Relaxed structures: RuNi

A uniaxial stress strained RuNi along [100]. Positive strain is tensile. Indices refer to the conventional cell of the ordered crystal (P4/mmm). On the cubic axes of the simpler crystal in which Ru and Ni aren't told apart, [100] is of the type <110>. The atoms and the rest of the lattice relaxed, so that the only stress is the imposed one.

RuNi (P4/mmm), -1.5% uniaxial strain along [100], relaxed in PBEsol (VASP):
{"group": "Pmmm", "cell": {"a": 2.523, "b": 2.571, "c": 3.655}, "sites": [["Ni", "1h", 0.5, 0.5, 0.5], ["Ru", "1a", 0, 0, 0]]}

RuNi (P4/mmm), -1.5% uniaxial strain along [100], relaxed in r2SCAN (VASP):
{"group": "Pmmm", "cell": {"a": 2.537, "b": 2.584, "c": 3.669}, "sites": [["Ni", "1h", 0.5, 0.5, 0.5], ["Ru", "1a", 0, 0, 0]]}

RuNi (P4/mmm), -1.5% uniaxial strain along [100], relaxed in LDA (SIESTA):
{"group": "Pmmm", "cell": {"a": 2.51, "b": 2.558, "c": 3.608}, "sites": [["Ni", "1h", 0.5, 0.5, 0.5], ["Ru", "1a", 0, 0, 0]]}

RuNi (P4/mmm), +1.5% uniaxial strain along [100], relaxed in PBEsol (VASP):
{"group": "Pmmm", "cell": {"a": 2.555, "b": 2.6, "c": 3.601}, "sites": [["Ni", "1h", 0.5, 0.5, 0.5], ["Ru", "1a", 0, 0, 0]]}

RuNi (P4/mmm), +1.5% uniaxial strain along [100], relaxed in r2SCAN (VASP):
{"group": "Pmmm", "cell": {"a": 2.568, "b": 2.614, "c": 3.613}, "sites": [["Ni", "1h", 0.5, 0.5, 0.5], ["Ru", "1a", 0, 0, 0]]}

RuNi (P4/mmm), +1.5% uniaxial strain along [100], relaxed in LDA (SIESTA):
{"group": "Pmmm", "cell": {"a": 2.542, "b": 2.586, "c": 3.555}, "sites": [["Ni", "1h", 0.5, 0.5, 0.5], ["Ru", "1a", 0, 0, 0]]}

RuNi (P4/mmm), +3% uniaxial strain along [100], relaxed in PBEsol (VASP):
{"group": "Pmmm", "cell": {"a": 2.548, "b": 2.639, "c": 3.572}, "sites": [["Ni", "1h", 0.5, 0.5, 0.5], ["Ru", "1a", 0, 0, 0]]}

RuNi (P4/mmm), +3% uniaxial strain along [100], relaxed in r2SCAN (VASP):
{"group": "Pmmm", "cell": {"a": 2.561, "b": 2.653, "c": 3.584}, "sites": [["Ni", "1h", 0.5, 0.5, 0.5], ["Ru", "1a", 0, 0, 0]]}

RuNi (P4/mmm), +3% uniaxial strain along [100], relaxed in LDA (SIESTA):
{"group": "Pmmm", "cell": {"a": 2.536, "b": 2.625, "c": 3.523}, "sites": [["Ni", "1h", 0.5, 0.5, 0.5], ["Ru", "1a", 0, 0, 0]]}

RuNi (P4/mmm), +3% uniaxial strain along [100], other dimensions held, relaxed in PBEsol (VASP):
{"group": "Pmmm", "cell": {"a": 2.562, "b": 2.639, "c": 3.63}, "sites": [["Ni", "1h", 0.5, 0.5, 0.5], ["Ru", "1a", 0, 0, 0]]}

RuNi (P4/mmm), +3% uniaxial strain along [100], other dimensions held, relaxed in r2SCAN (VASP):
{"group": "Pmmm", "cell": {"a": 2.576, "b": 2.653, "c": 3.642}, "sites": [["Ni", "1h", 0.5, 0.5, 0.5], ["Ru", "1a", 0, 0, 0]]}

RuNi (P4/mmm), +3% uniaxial strain along [100], other dimensions held, relaxed in LDA (SIESTA):
{"group": "Pmmm", "cell": {"a": 2.548, "b": 2.625, "c": 3.583}, "sites": [["Ni", "1h", 0.5, 0.5, 0.5], ["Ru", "1a", 0, 0, 0]]}
